Relaxed structures: Ca2Ag

Films of Ca2Ag with (100) faces were cut to different thicknesses. Each has the bulk's composition, and bare surfaces. The in-plane lattice was held at the bulk's, and all atoms relaxed.

The (100) surface of Ca2Ag (I4/mmm), 3.7 Å film, relaxed in r2SCAN:
6
Lattice="13.3402 0 0 0 3.721 0 0 0 14.8355" pbc="T T F"
Ca 1.893 1.86 6.539
Ca 11.447 1.86 6.539
Ag 6.67 1.86 6.866
Ag 0 0 7.97
Ca 4.777 0 8.297
Ca 8.563 0 8.297

The (100) surface of Ca2Ag (I4/mmm), 3.7 Å film, relaxed in PBEsol:
6
Lattice="13.116 0 0 0 3.671 0 0 0 14.8355" pbc="T T F"
Ca 1.868 1.835 6.522
Ca 11.248 1.835 6.522
Ag 6.558 1.835 6.881
Ag 0 0 7.955
Ca 4.69 0 8.313
Ca 8.426 0 8.313

The (100) surface of Ca2Ag (I4/mmm), 5.5 Å film, relaxed in r2SCAN:
9
Lattice="13.3402 0 0 0 3.721 0 0 0 16.671" pbc="T T F"
Ca 1.819 1.86 6.534
Ca 11.521 1.86 6.534
Ag 6.67 1.86 6.631
Ag 0 0 8.336
Ca 4.876 0 8.336
Ca 8.464 0 8.336
Ag 6.67 1.86 10.04
Ca 1.819 1.86 10.137
Ca 11.521 1.86 10.137

The (100) surface of Ca2Ag (I4/mmm), 5.5 Å film, relaxed in PBEsol:
9
Lattice="13.116 0 0 0 3.671 0 0 0 16.671" pbc="T T F"
Ca 1.797 1.835 6.562
Ca 11.319 1.835 6.562
Ag 6.558 1.835 6.671
Ag 0 0 8.336
Ca 4.781 0 8.336
Ca 8.335 0 8.336
Ag 6.558 1.835 10
Ca 1.797 1.835 10.109
Ca 11.319 1.835 10.109

The (100) surface of Ca2Ag (I4/mmm), 7.3 Å film, relaxed in r2SCAN:
12
Lattice="13.3402 0 0 0 3.721 0 0 0 18.5066" pbc="T T F"
Ca 1.898 1.86 6.468
Ca 11.442 1.86 6.468
Ag 6.67 1.86 6.705
Ag 0 0 8.082
Ca 4.878 0 8.416
Ca 8.462 0 8.416
Ca 1.792 1.86 10.09
Ca 11.548 1.86 10.09
Ag 6.67 1.86 10.424
Ag 0 0 11.801
Ca 4.772 0 12.038
Ca 8.568 0 12.038

The (100) surface of Ca2Ag (I4/mmm), 7.3 Å film, relaxed in PBEsol:
12
Lattice="13.116 0 0 0 3.671 0 0 0 18.5066" pbc="T T F"
Ca 1.869 1.835 6.497
Ca 11.247 1.835 6.497
Ag 6.558 1.835 6.753
Ag 0 0 8.116
Ca 4.783 0 8.428
Ca 8.333 0 8.428
Ca 1.775 1.835 10.078
Ca 11.341 1.835 10.078
Ag 6.558 1.835 10.39
Ag 0 0 11.754
Ca 4.689 0 12.01
Ca 8.427 0 12.01

The (100) surface of Ca2Ag (I4/mmm), 9.2 Å film, relaxed in r2SCAN:
15
Lattice="13.3402 0 0 0 3.721 0 0 0 20.3421" pbc="T T F"
Ca 1.841 1.86 6.48
Ca 11.499 1.86 6.48
Ag 6.67 1.86 6.664
Ag 0 0 8.156
Ca 4.841 0 8.318
Ca 8.499 0 8.318
Ca 1.771 1.86 10.171
Ag 6.67 1.86 10.171
Ca 11.57 1.86 10.171
Ca 4.841 0 12.024
Ca 8.499 0 12.024
Ag 0 0 12.186
Ag 6.67 1.86 13.678
Ca 1.841 1.86 13.862
Ca 11.499 1.86 13.862

The (100) surface of Ca2Ag (I4/mmm), 9.2 Å film, relaxed in PBEsol:
15
Lattice="13.116 0 0 0 3.671 0 0 0 20.3421" pbc="T T F"
Ca 1.815 1.835 6.515
Ca 11.301 1.835 6.515
Ag 6.558 1.835 6.713
Ag 0 0 8.19
Ca 4.751 0 8.34
Ca 8.365 0 8.34
Ca 1.75 1.835 10.171
Ag 6.558 1.835 10.171
Ca 11.366 1.835 10.171
Ca 4.751 0 12.002
Ca 8.365 0 12.002
Ag 0 0 12.152
Ag 6.558 1.835 13.629
Ca 1.815 1.835 13.827
Ca 11.301 1.835 13.827
